Crystal record: BaZnGa3 (I4mm)

BaZnGa3 was built from BaZnIn3 (I4mm) by replacing In by Ga.

r2SCAN: meta-GGA DFT, gave the structure
HSE06: hybrid DFT, relaxed for itself
PBEsol: plane-wave DFT, relaxed for itself
PET-OMat-S: machine-learned potential, relaxed for itself

Computing times, on virtual CPUs of a shared AMD EPYC server
Method | k-points | One run
r2SCAN | 9×9×9 | 66 s on 1 CPU
PBEsol | 9×9×9 | 40 s on 1 CPU
r2SCAN+SOC | 9×9×9 | 2.3 min on 1 CPU
HSE06 | 7×7×7 | 56 s on 4 CPUs
HISS | 7×7×7 | 55 s on 4 CPUs
PET-OMat-S | n/a | under 1 s on 1 CPU
One run is the wall time to compute the 5-atom cell from scratch, at fixed geometry with those k-points, plus any analysis of its bands, orbitals and charges, which differs between methods.

HSE06 tends to make a metal's bands too wide and its moments too large, so a GGA is often nearer to measurement. The density of states is a broadened average over interpolated bands, and can be 20% or more from the value at the Fermi level itself.

The crystal is tetragonal (I4mm). Its primitive cell in JSON:
{"lattice_angstrom": [[0.0, -4.4831, 0.0], [-4.4831, 0.0, 0.0], [2.2416, -2.2416, -5.4986]], "species": ["Zn", "Ga", "Ga", "Ga", "Ba"], "fractional": [[0.382, 0.618, 0.2361], [0.6223, 0.3777, 0.7555], [0.7562, 0.7438, 0.4876], [0.2562, 0.2438, 0.4876], [0.0027, 0.9973, 0.9946]]}

At 0 K, r2SCAN finds no imaginary vibration at the zone centre.

Property | Method and value
Formation energy (eV/atom) | r2SCAN gives −0.447, HSE06 gives −0.423, PBEsol gives −0.427, PET-OMat-S gives −0.397
Volume per atom (Å³) | r2SCAN gives 22.10, HSE06 gives 22.45, PBEsol gives 21.41, PET-OMat-S gives 23.08
Bulk modulus (GPa) | HSE06 gives 49, PBEsol gives 54, PET-OMat-S gives 42
Density of states at E_F (states/eV per atom) | r2SCAN gives 0.37, HSE06 gives 0.32, PBEsol gives 0.38
Shear modulus (GPa) | HSE06 gives 34, PBEsol gives 35, PET-OMat-S gives 26
Debye temperature from elasticity (K) | HSE06 gives 278, PBEsol gives 279, PET-OMat-S gives 245

It has no band gap in r2SCAN, and the states at the Fermi level are mainly Ga p. It has none in HSE06 or HISS either.